Relaxed structures: InGa3S4

One point defect at a time was put into InGa3S4: S vacancy (site 3 of 4); S vacancy (site 4 of 4); Ga vacancy (site 1 of 3). The perfect cell has 32 atoms. Its lattice was held, and the atoms relaxed.

A neutral S vacancy (site 3 of 4) in InGa3S4 (P3m1), 32-atom cell, relaxed in PBE+D3(BJ):
{"group": "P3m1", "cell": {"a": 7.312, "c": 15.677}, "sites": [["Ga", "1a", 0, 0, 0.8394], ["Ga", "1b", "1/3", "2/3", 0.1668], ["Ga", "1b", "1/3", "2/3", 0.3229], ["Ga", "3d", 0.3086, 0.1543, 0.1674], ["Ga", "3d", 0.3285, 0.1643, 0.326], ["Ga", "3d", 0.5, 0, 0.8412], ["In", "1a", 0, 0, 0.672], ["In", "3d", 0.5001, 0.0003, 0.6737], ["S", "1a", 0, 0, 0.3971], ["S", "1b", "1/3", "2/3", 0.5897], ["S", "1b", "1/3", "2/3", 0.9084], ["S", "3d", 0.0007, 0.5004, 0.3911], ["S", "3d", 0.3317, 0.1658, 0.9085], ["S", "3d", 0.3346, 0.1673, 0.589], ["S", "3d", 0.5013, 0.0026, 0.1033]]}

A neutral S vacancy (site 4 of 4) in InGa3S4 (P3m1), 32-atom cell, relaxed in PBE+D3(BJ):
{"group": "P3m1", "cell": {"a": 7.312, "c": 15.677}, "sites": [["Ga", "1a", 0, 0, 0.1712], ["Ga", "1a", 0, 0, 0.3275], ["Ga", "1c", "2/3", "1/3", 0.8383], ["Ga", "3d", 0.0006, 0.5003, 0.1726], ["Ga", "3d", 0.1648, 0.3297, 0.8363], ["Ga", "3d", 0.5, 0, 0.3292], ["In", "1c", "2/3", "1/3", 0.6715], ["In", "3d", 0.1491, 0.2982, 0.6667], ["S", "1a", 0, 0, 0.9076], ["S", "1c", "2/3", "1/3", 0.1054], ["S", "1c", "2/3", "1/3", 0.396], ["S", "3d", 0.0011, 0.5005, 0.9039], ["S", "3d", 0.0028, 0.5014, 0.5887], ["S", "3d", 0.1658, 0.3316, 0.3963], ["S", "3d", 0.167, 0.334, 0.1046]]}

A neutral Ga vacancy (site 1 of 3) in InGa3S4 (P3m1), 32-atom cell, spin-polarized, relaxed in PBE+D3(BJ):
{"group": "P3m1", "cell": {"a": 7.312, "c": 15.677}, "sites": [["Ga", "1a", 0, 0, 0.1189], ["Ga", "1c", "2/3", "1/3", 0.8368], ["Ga", "3d", 0.0146, 0.5073, 0.3447], ["Ga", "3d", 0.1674, 0.3348, 0.8378], ["Ga", "3d", 0.5071, 0.0142, 0.1851], ["In", "1c", "2/3", "1/3", 0.6689], ["In", "3d", 0.1659, 0.3318, 0.6697], ["S", "1a", 0, 0, 0.585], ["S", "1a", 0, 0, 0.9068], ["S", "1c", "2/3", "1/3", 0.1064], ["S", "1c", "2/3", "1/3", 0.3974], ["S", "3d", 0.0013, 0.5006, 0.5861], ["S", "3d", 0.1524, 0.3049, 0.3815], ["S", "3d", 0.1753, 0.3505, 0.1069], ["S", "3d", 0.5004, 0.0008, 0.9059]]}
